Relaxed structures: InGaAl2O6

In InGaAl2O6, one Al atom in 6 (6-fold site) was replaced by Zn, Cd or Hg. All runs used one cell of 30 atoms, in which the atoms and the lattice relaxed.

Zn substituting for Al (6-fold site) in InGaAl2O6 (Cm), 1 in 6, spin-polarized, relaxed in PBE:
30
Lattice="-1.3585 -3.1353 5.7436 -4.9773 -1.5763 -5.823 6.3335 -4.7085 0.0713" pbc="T T T"
O 0.808 -4.709 -4.34
In -3.435 -3.144 -3.948
O -1.348 -3.352 -3.304
O 2.768 -6.288 -2.378
O -3.452 -4.728 -2.399
Al -1.524 -4.726 -1.846
Zn -1.591 -1.552 -1.663
O 0.366 -4.701 -1.557
O 0.384 -7.873 -1.548
Ga -4.95 -4.705 -1.25
Ga 1.298 -6.281 -1.211
Ga 1.346 -3.145 -1.209
O -1.726 -6.284 -0.671
O -1.784 -3.311 -0.592
O 4.505 -4.53 -0.5
O 1.933 -6.265 0.508
O -4.312 -4.709 0.465
O 1.886 -3.159 0.535
Al -1.488 -6.317 1.12
Al 4.869 -4.676 1.245
Al -1.489 -3.131 1.166
O -0.598 -1.554 1.324
O -0.654 -4.727 1.461
In 1.572 -7.844 1.875
In 1.533 -4.718 1.881
O -2.694 -2.948 2.492
O 3.664 -4.707 2.618
O 1.52 -6.261 3.429
Al 3.461 -6.266 3.999
O -0.902 -4.69 4.177

Cd substituting for Al (6-fold site) in InGaAl2O6 (Cm), 1 in 6, spin-polarized, relaxed in PBE:
30
Lattice="-1.3621 -3.165 5.7534 -5.0629 -1.5803 -5.8443 6.4205 -4.7393 0.0952" pbc="T T T"
O 0.796 -4.717 -4.321
In -3.53 -3.168 -3.989
O -1.391 -3.379 -3.327
O 2.653 -6.325 -2.448
O -3.476 -4.742 -2.419
Al -1.544 -4.785 -1.842
Cd -1.599 -1.577 -1.737
O 0.386 -7.951 -1.532
O 0.361 -4.709 -1.548
Ga -4.961 -4.716 -1.256
Ga 1.245 -6.322 -1.211
Ga 1.422 -3.196 -1.194
O -1.727 -6.327 -0.666
O -1.836 -3.446 -0.543
O 4.543 -4.454 -0.429
O 1.909 -6.298 0.506
O -4.373 -4.738 0.476
O 1.887 -3.204 0.57
Al -1.496 -6.356 1.125
Al -1.491 -3.163 1.179
Al 4.949 -4.691 1.288
O -0.631 -1.566 1.287
O -0.667 -4.764 1.5
In 1.578 -7.886 1.868
In 1.553 -4.761 1.915
O 3.688 -7.679 2.571
O 3.731 -4.738 2.654
O 1.583 -6.323 3.439
Al 3.533 -6.294 4.037
O -0.741 -4.735 4.207

Hg substituting for Al (6-fold site) in InGaAl2O6 (Cm), 1 in 6, spin-polarized, relaxed in PBE:
30
Lattice="-1.364 -3.1528 5.7618 -5.0922 -1.5786 -5.8605 6.4504 -4.7239 0.099" pbc="T T T"
O 0.762 -4.706 -4.354
In -3.571 -3.159 -4.018
O -1.39 -3.345 -3.324
O 2.569 -6.309 -2.497
O -3.474 -4.713 -2.432
Al -1.547 -4.775 -1.85
Hg -1.57 -1.574 -1.797
O 0.375 -7.941 -1.513
O 0.349 -4.676 -1.517
Ga 1.221 -6.299 -1.203
Ga -4.948 -4.691 -1.247
Ga 1.463 -3.198 -1.165
O -1.752 -6.305 -0.677
O -1.895 -3.391 -0.576
O 4.551 -4.475 -0.446
O 1.896 -6.276 0.517
O -4.349 -4.709 0.489
O 1.958 -3.208 0.598
Al -1.489 -6.318 1.109
Al -1.49 -3.165 1.158
Al 4.965 -4.688 1.295
O -0.646 -1.573 1.288
O -0.668 -4.743 1.464
In 1.539 -7.861 1.867
In 1.519 -4.747 1.941
O -2.739 -2.949 2.481
O 3.756 -4.731 2.668
O 1.612 -6.322 3.447
Al 3.558 -6.26 4.041
O -0.653 -4.72 4.259
